ZrNi4Pd (F-43m)

This crystal was derived from ZrNi4Zn (F-43m) by replacing Zn by Pd.

Structure relaxed by PBEsol in the program GPAW. Also run on that structure: r2SCAN (VASP). Relaxed separately: the machine-learned potential SevenNet-l3i5.

Computing times, on virtual CPUs of a shared server
Method | k-points | One run
PBEsol (GPAW) | 9×9×9 | 3.3 min on 4 CPUs
r2SCAN (VASP) | 9×9×9 | not given
SevenNet-l3i5 | n/a | 1.1 s on 1 CPU
One run is the wall time to compute the 6-atom cell from scratch, at fixed geometry with those k-points, plus any analysis of its bands, orbitals and charges, which differs between methods.

The density of states is a broadened average over interpolated bands, and can be 20% or more from the value at the Fermi level itself. The properties listed below are for a state with no moment on Ni.

The crystal is cubic (F-43m). Its primitive cell in POSCAR format:
ZrNi4Pd
1.0
3.3492 0 -3.3492
0 3.3492 -3.3492
3.3492 3.3492 0
Ni Pd Zr
4 1 1
Direct
0.8733 0.3756 0.3756
0.3756 0.3756 0.8733
0.3756 0.3756 0.3756
0.3756 0.8733 0.3756
0.75 0.75 0.75
0 0 0

At 0 K, SevenNet-l3i5 finds no imaginary vibration in a supercell of 48 atoms.

Formation energy (eV/atom): PBEsol gives −0.465, SevenNet-l3i5 gives −0.412
Volume per atom (Å³): PBEsol gives 12.52, SevenNet-l3i5 gives 13.07
Bulk modulus (GPa): SevenNet-l3i5 gives 186
Density of states at E_F (states/eV per atom): PBEsol gives 1.04, r2SCAN gives 0.94

It has no band gap in PBEsol, and the states at the Fermi level are mainly Ni d.